Hexagonal InScSbI from first principles

InScSbI was derived from InGaAsI (P-6m2; itself made from GaSe by substitution) by replacing Ga by Sc, then replacing As by Sb.

Method
We optimised the atoms and lattice with plane-wave rev-vdW-DF2 in VASP, keeping the symmetry.

Computing times, on virtual CPUs of a shared server
Method | k-points | One run
rev-vdW-DF2 (VASP) | 12×12×2 | 3 min on 8 CPUs
One run is the wall time to compute the 8-atom cell from scratch, at fixed geometry with those k-points, plus any analysis of its bands, orbitals and charges, which differs between methods.

A machine-learned potential finds that this structure, once disturbed, distorts and gains at least 69 meV per atom. The density of states is a broadened average over interpolated bands, and can be 20% or more from the value at the Fermi level itself. The formation energy's elemental references include the I2 molecule.

Properties
Property | rev-vdW-DF2
Formation energy (eV/atom) | −0.520
Volume per atom (Å³) | 31.33
Density of states at E_F (states/eV per atom) | 0.89

It has no band gap in rev-vdW-DF2, and the states at the Fermi level are mainly Sc d and Sb p.

Structure
The crystal is hexagonal (P-6m2). Its primitive cell in POSCAR format:
InScSbI
1.0
3.7536 0 0
-1.8768 3.2507 0
0 0 20.5441
Sc Sb In I
2 2 2 2
Direct
0 0 0.1644
0 0 0.8356
0.6667 0.3333 0.9291
0.6667 0.3333 0.0709
0.6667 0.3333 0.4266
0.6667 0.3333 0.5734
0.3333 0.6667 0.7406
0.3333 0.6667 0.2594